Relaxed structures: Sc5InN6

Films of Sc5InN6 with (100) faces were cut to different thicknesses. Each has the bulk's composition, and bare surfaces. Indices refer to the conventional cell of the ordered crystal (C2/m). On the cubic axes of the simpler crystal in which Sc and In aren't told apart, (100) is of the type {110}. The in-plane lattice was held at the bulk's, and all atoms relaxed.

Sc5InN6 (C2/m), relaxed in PBE (GPAW):
{"group": "C2/m", "cell": {"a": 10.623, "b": 3.216, "c": 9.088, "beta": 115.3}, "sites": [["In", "2a", 0, 0, 0], ["N", "4i", 0.0011, 0, 0.2578], ["N", "4i", 0.1679, 0.5, 0.5835], ["N", "4i", 0.1751, 0.5, 0.088], ["Sc", "2c", 0, 0, 0.5], ["Sc", "4i", 0.1667, 0.5, 0.8317], ["Sc", "4i", 0.1671, 0.5, 0.3352]]}

The (100) surface of Sc5InN6 (C2/m), 4.8 Å film, relaxed in PBE (GPAW) (doubtful):
12
Lattice="9.0876 0 0 0 3.2158 0 0 0 16.3745" pbc="T T F"
N 2.265 0 6.567
N 6.81 0 6.644
Sc 4.585 0 6.696
Sc 9.05 0 6.697
In 2.27 1.608 8.187
N 4.644 1.608 8.187
Sc 6.814 1.608 8.187
N 8.984 1.608 8.188
Sc 4.578 0 9.677
N 6.817 0 9.73
Sc 9.043 0 9.678
N 2.274 0 9.807
